Relaxed structures: Ir2SnPb

Superlattices of Ir2SnPb and Ir2GaSn were built with (0001) interfaces. Each has n planes of Pb and then n of Ga, and n was varied. Each stands free: its atoms and lattice relaxed, so the two kinds of layer share one in-plane lattice. The two pure crystals are given unstrained, in the same structure.

Ir2SnPb (P-6m2), relaxed in PBEsol (VASP):
{"group": "P-6m2", "cell": {"a": 4.045, "c": 5.636}, "sites": [["Ir", "2g", 0, 0, 0.2417], ["Pb", "1f", "2/3", "1/3", 0.5], ["Sn", "1c", "1/3", "2/3", 0]]}

Ir2SnPb (P-6m2), relaxed in SCAN+rVV10 (VASP):
{"group": "P-6m2", "cell": {"a": 4.039, "c": 5.546}, "sites": [["Ir", "2i", "2/3", "1/3", 0.24], ["Pb", "1d", "1/3", "2/3", 0.5], ["Sn", "1a", 0, 0, 0]]}

Ir4GaSn2Pb (P-6m2), 1 + 1 superlattice, relaxed in PBEsol (VASP):
{"group": "P-6m2", "cell": {"a": 3.938, "c": 11.246}, "sites": [["Ga", "1e", "2/3", "1/3", 0], ["Ir", "2g", 0, 0, 0.1144], ["Ir", "2g", 0, 0, 0.3671], ["Pb", "1f", "2/3", "1/3", 0.5], ["Sn", "2h", "1/3", "2/3", 0.2406]]}

Ir4GaSn2Pb (P-6m2), 1 + 1 superlattice, relaxed in SCAN+rVV10 (VASP):
{"group": "P-6m2", "cell": {"a": 3.943, "c": 11.026}, "sites": [["Ga", "1e", "2/3", "1/3", 0], ["Ir", "2g", 0, 0, 0.1137], ["Ir", "2g", 0, 0, 0.3664], ["Pb", "1f", "2/3", "1/3", 0.5], ["Sn", "2h", "1/3", "2/3", 0.2408]]}

Ir4GaSn2Pb (P-6m2), 2 + 2 superlattice, relaxed in r2SCAN (VASP):
{"group": "P-6m2", "cell": {"a": 3.957, "c": 22.641}, "sites": [["Ga", "2i", "2/3", "1/3", 0.1203], ["Ir", "2g", 0, 0, 0.065], ["Ir", "2g", 0, 0, 0.1783], ["Ir", "2g", 0, 0, 0.3045], ["Ir", "2g", 0, 0, 0.438], ["Pb", "2i", "2/3", "1/3", 0.3708], ["Sn", "1c", "1/3", "2/3", 0], ["Sn", "1d", "1/3", "2/3", 0.5], ["Sn", "2h", "1/3", "2/3", 0.2407]]}

Ir4GaSn2Pb (P-6m2), 2 + 2 superlattice, relaxed in PBEsol (VASP):
{"group": "P-6m2", "cell": {"a": 3.942, "c": 22.465}, "sites": [["Ga", "2i", "2/3", "1/3", 0.1206], ["Ir", "2g", 0, 0, 0.0647], ["Ir", "2g", 0, 0, 0.1787], ["Ir", "2g", 0, 0, 0.3049], ["Ir", "2g", 0, 0, 0.4379], ["Pb", "2i", "2/3", "1/3", 0.371], ["Sn", "1c", "1/3", "2/3", 0], ["Sn", "1d", "1/3", "2/3", 0.5], ["Sn", "2h", "1/3", "2/3", 0.241]]}

Ir4GaSn2Pb (P-6m2), 2 + 2 superlattice, relaxed in SCAN+rVV10 (VASP):
{"group": "P-6m2", "cell": {"a": 3.947, "c": 22.033}, "sites": [["Ga", "2i", "2/3", "1/3", 0.1205], ["Ir", "2g", 0, 0, 0.0652], ["Ir", "2g", 0, 0, 0.1782], ["Ir", "2g", 0, 0, 0.3044], ["Ir", "2g", 0, 0, 0.4381], ["Pb", "2i", "2/3", "1/3", 0.371], ["Sn", "1c", "1/3", "2/3", 0], ["Sn", "1d", "1/3", "2/3", 0.5], ["Sn", "2h", "1/3", "2/3", 0.2412]]}

Ir2GaSn (P-6m2), relaxed in r2SCAN (VASP):
{"group": "P-6m2", "cell": {"a": 3.811, "c": 5.687}, "sites": [["Ga", "1d", "1/3", "2/3", 0.5], ["Ir", "2i", "2/3", "1/3", 0.2656], ["Sn", "1a", 0, 0, 0]]}

Ir2GaSn (P-6m2), relaxed in PBEsol (VASP):
{"group": "P-6m2", "cell": {"a": 3.798, "c": 5.655}, "sites": [["Ga", "1d", "1/3", "2/3", 0.5], ["Ir", "2i", "2/3", "1/3", 0.2653], ["Sn", "1a", 0, 0, 0]]}

Ir2GaSn (P-6m2), relaxed in SCAN+rVV10 (VASP):
{"group": "P-6m2", "cell": {"a": 3.814, "c": 5.515}, "sites": [["Ga", "1d", "1/3", "2/3", 0.5], ["Ir", "2i", "2/3", "1/3", 0.2673], ["Sn", "1a", 0, 0, 0]]}
